Computed properties of TaV3N4 (Cmm2)

TaV3N4 was modelled from TaNb3N4 (Cmm2; itself made from NbN by substitution) by replacing Nb by V.

We optimised the atoms and lattice with plane-wave r2SCAN in our DFT code, keeping the symmetry. For comparison we relaxed it with PBEsol (our DFT code) and the machine-learned potential SevenNet-l3i5.

Computing times, on virtual CPUs of a shared Intel Xeon server
Method | k-points | One run
r2SCAN (our DFT code) | 8×8×7 | 2.2 min on 1 CPU
r2SCAN (VASP) | 8×8×7 | not given
PBEsol (our DFT code) | 8×8×7 | 86 s on 1 CPU
r2SCAN+D3(BJ) (our DFT code) | 8×8×7 | 2.1 min on 1 CPU
HSE06 (our DFT code) | 8×8×7 | 4.7 min on 4 CPUs
SevenNet-l3i5 | n/a | 1.6 s on 1 CPU
PBEsol+DMFT (w2dynamics) | 10×10×8 | not given
One run is the wall time to compute the 8-atom cell from scratch, at fixed geometry with those k-points, plus any analysis of its bands, orbitals and charges, which differs between methods. DMFT's k-points and times are for primitive cells, which can have fewer atoms, and one run covers its bands and all the iterations of its loop.

The density of states is a broadened average over interpolated bands, and can be 20% or more from the value at the Fermi level itself.

The crystal is orthorhombic, Cmm2 (No. 35), with a = 5.405 Å, b = 5.592 Å, c = 4.831 Å. Its sites are N 4c (1/4, 1/4, 0.661), 4d (0.254, 0, 0.171); V 2b (0, 1/2, 0.836), 4e (0, 0.254, 0.332); Ta 2a (0, 0, 0.833).

At 0 K, PBEsol finds no imaginary vibration in a supercell of 144 atoms.

Formation energy (eV/atom): r2SCAN gives −1.326, PBEsol gives −1.335, SevenNet-l3i5 gives −1.101
Volume per atom (Å³): r2SCAN gives 9.13, PBEsol gives 8.98, SevenNet-l3i5 gives 9.28
Bulk modulus (GPa): PBEsol gives 355, SevenNet-l3i5 gives 298
Density of states at E_F (states/eV per atom): r2SCAN gives 0.09, PBEsol gives 0.13
Shear modulus (GPa): PBEsol gives 260, SevenNet-l3i5 gives 137
Debye temperature from elasticity (K): PBEsol gives 850, SevenNet-l3i5 gives 628
Highest phonon at Γ (cm⁻¹): PBEsol gives 696, SevenNet-l3i5 gives 674

It has no band gap in r2SCAN, and the states at the Fermi level are mainly V d. It has none in HSE06 either. Dynamical mean-field theory (PBEsol+DMFT in w2dynamics; U = 5.8 eV and J = 0.64 eV on V d; a static U of 6 eV on N p) describes the paramagnet at 600 K. Such results depend on U and J, and some true Mott insulators stay metals. The paramagnet is a Fermi liquid. It has a mass enhancement of 1.2 and no large unscreened d moment.